Relaxed structures: Fe3Si

The amount of Mo in Fe3Si was varied, by putting it in place of one Fe atom (next to 4 Fe and 4 Si) in cells of 32, 16 and 8 atoms. In each cell the atoms and the lattice relaxed.

Mo substituting for Fe (next to 4 Fe and 4 Si) in Fe3Si (Fm-3m), 4.17% Mo, spin-polarized, relaxed in PBEsol:
{"group": "F-43m", "cell": {"a": 11.116}, "sites": [["Fe", "4b", 0, 0, 0.5], ["Fe", "4c", 0.25, 0.25, 0.25], ["Fe", "4d", 0.25, 0.25, 0.75], ["Fe", "16e", 0.1241, 0.1241, 0.6241], ["Fe", "16e", 0.1275, 0.1275, 0.1275], ["Fe", "24f", 0, 0, 0.2498], ["Fe", "24g", 0.001, 0.25, 0.25], ["Mo", "4a", 0, 0, 0], ["Si", "16e", 0.1247, 0.1247, 0.3753], ["Si", "16e", 0.1305, 0.1305, 0.8695]]}

Mo substituting for Fe (next to 4 Fe and 4 Si) in Fe3Si (Fm-3m), 8.33% Mo, spin-polarized, relaxed in PBEsol:
{"group": "P-43m", "cell": {"a": 5.585}, "sites": [["Fe", "1b", 0.5, 0.5, 0.5], ["Fe", "3c", 0, 0.5, 0.5], ["Fe", "3d", 0, 0, 0.5], ["Fe", "4e", 0.2533, 0.2533, 0.2533], ["Mo", "1a", 0, 0, 0], ["Si", "4e", 0.2601, 0.2601, 0.7399]]}

Mo substituting for Fe (next to 4 Fe and 4 Si) in Fe3Si (Fm-3m), 16.7% Mo, spin-polarized, relaxed in PBEsol:
8
Lattice="0 2.7997 -2.7997 0 2.7997 2.7997 5.7613 0 0" pbc="T T T"
Fe 1.44 1.4 -1.4
Fe 4.321 1.4 -1.4
Si 3.02 0 0
Fe 5.721 0 0
Fe 2.921 2.8 0
Si 5.622 2.8 0
Mo 1.44 1.4 1.4
Fe 4.321 1.4 1.4
